Relaxed structures: CrI3

Biaxial strain was applied to a sheet of CrI3 in its plane. Positive strain is tensile. Only the atoms relaxed in the strained cells.

A sheet of CrI3, +0.75% biaxial strain in its plane, spin-polarized, relaxed in PBEsol (Quantum ESPRESSO):
8
Lattice="6.8657 0 0 -3.4329 5.9459 0 0 0 16.1461" pbc="T T F"
I 4.418 0 6.537
I 1.224 2.12 6.537
I -2.209 3.826 6.537
Cr 3.433 1.982 8.073
Cr 0 3.964 8.073
I 2.447 0 9.609
I -1.224 2.12 9.609
I 2.209 3.826 9.609

A sheet of CrI3, +1.5% biaxial strain in its plane, spin-polarized, relaxed in PBEsol (Quantum ESPRESSO):
8
Lattice="6.9168 0 0 -3.4584 5.9902 0 0 0 16.1461" pbc="T T F"
I 4.436 0 6.543
I 1.24 2.148 6.543
I -2.218 3.842 6.543
Cr 3.458 1.997 8.073
Cr 0 3.993 8.073
I 2.48 0 9.603
I -1.24 2.148 9.603
I 2.218 3.842 9.603

A sheet of CrI3, +3% biaxial strain in its plane, spin-polarized, relaxed in PBEsol (Quantum ESPRESSO):
8
Lattice="7.0191 0 0 -3.5095 6.0787 0 0 0 16.1461" pbc="T T F"
I 4.472 0 6.554
I 1.273 2.205 6.554
I -2.236 3.873 6.554
Cr 3.51 2.026 8.073
Cr 0 4.052 8.073
I 2.547 0 9.592
I -1.273 2.205 9.592
I 2.236 3.873 9.592
